Relaxed structures: Pt3Te4

The amount of Ir in Pt3Te4 was varied, by putting it in place of one Pt atom (next to 3 Pt and 3 Te) in cells of 28 and 14 atoms. In each cell the atoms and the lattice relaxed.

Ir substituting for Pt (next to 3 Pt and 3 Te) in Pt3Te4 (R-3m), 8.33% Ir, relaxed in r2SCAN (doubtful):
{"group": "R3m", "cell": {"a": 8.013, "c": 36.958}, "sites": [["Ir", "3a", 0, 0, 0.8538], ["Pt", "3a", 0, 0, 0.0001], ["Pt", "3a", 0, 0, 0.1469], ["Pt", "9b", 0.0001, 0.5, 0.0002], ["Pt", "9b", 0.0009, 0.5005, 0.1464], ["Pt", "9b", 0.1669, 0.3339, 0.1865], ["Te", "3a", 0, 0, 0.2961], ["Te", "3a", 0, 0, 0.4464], ["Te", "3a", 0, 0, 0.553], ["Te", "3a", 0, 0, 0.7043], ["Te", "9b", 0.0002, 0.5001, 0.7043], ["Te", "9b", 0.0008, 0.5004, 0.4476], ["Te", "9b", 0.0064, 0.5032, 0.5521], ["Te", "9b", 0.1668, 0.3335, 0.6294]]}

Ir substituting for Pt (next to 3 Pt and 3 Te) in Pt3Te4 (R-3m), 8.33% Ir, relaxed in PBEsol:
{"group": "R3m", "cell": {"a": 7.985, "c": 35.224}, "sites": [["Ir", "3a", 0, 0, 0.6467], ["Pt", "3a", 0, 0, 0.3534], ["Pt", "3a", 0, 0, 0.4999], ["Pt", "9b", 0.0004, 0.5002, 0.6463], ["Pt", "9b", 0.1667, 0.3335, 0.8332], ["Pt", "9b", 0.1674, 0.3348, 0.6872], ["Te", "3a", 0, 0, 0.0556], ["Te", "3a", 0, 0, 0.2054], ["Te", "3a", 0, 0, 0.7943], ["Te", "3a", 0, 0, 0.9451], ["Te", "9b", 0.0002, 0.5001, 0.2054], ["Te", "9b", 0.1668, 0.3335, 0.1276], ["Te", "9b", 0.167, 0.334, 0.3877], ["Te", "9b", 0.1702, 0.3405, 0.2793]]}

Ir substituting for Pt (next to 3 Pt and 3 Te) in Pt3Te4 (R-3m), 16.7% Ir, relaxed in r2SCAN:
14
Lattice="-2.0004 3.4648 0 2.0004 3.4648 0 0 -2.3099 -24.7427" pbc="T T T"
Te 0 2.31 -23.363
Te 0 0 -20.523
Pt 0 4.62 -19.304
Pt 0 2.31 -17.826
Te 0 0 -16.605
Te 0 4.62 -13.764
Pt 0 2.31 -12.381
Te 0 0 -10.99
Te 0 4.62 -8.07
Ir 0 2.31 -6.931
Pt 0 0 -5.421
Te 0 4.62 -4.252
Te 0 2.31 -1.393
Pt 0 0 -0.004

Ir substituting for Pt (next to 3 Pt and 3 Te) in Pt3Te4 (R-3m), 16.7% Ir, relaxed in PBEsol:
14
Lattice="-1.9937 3.4532 0 1.9937 3.4532 0 0 -2.3021 -23.5466" pbc="T T T"
Te 0 2.302 -22.189
Te 0 0 -19.605
Pt 0 4.604 -18.389
Pt 0 2.302 -16.95
Te 0 0 -15.733
Te 0 4.604 -13.148
Pt 0 2.302 -11.78
Te 0 0 -10.404
Te 0 4.604 -7.746
Ir 0 2.302 -6.578
Pt 0 0 -5.158
Te 0 4.604 -3.973
Te 0 2.302 -1.388
Pt 0 0 -0.012
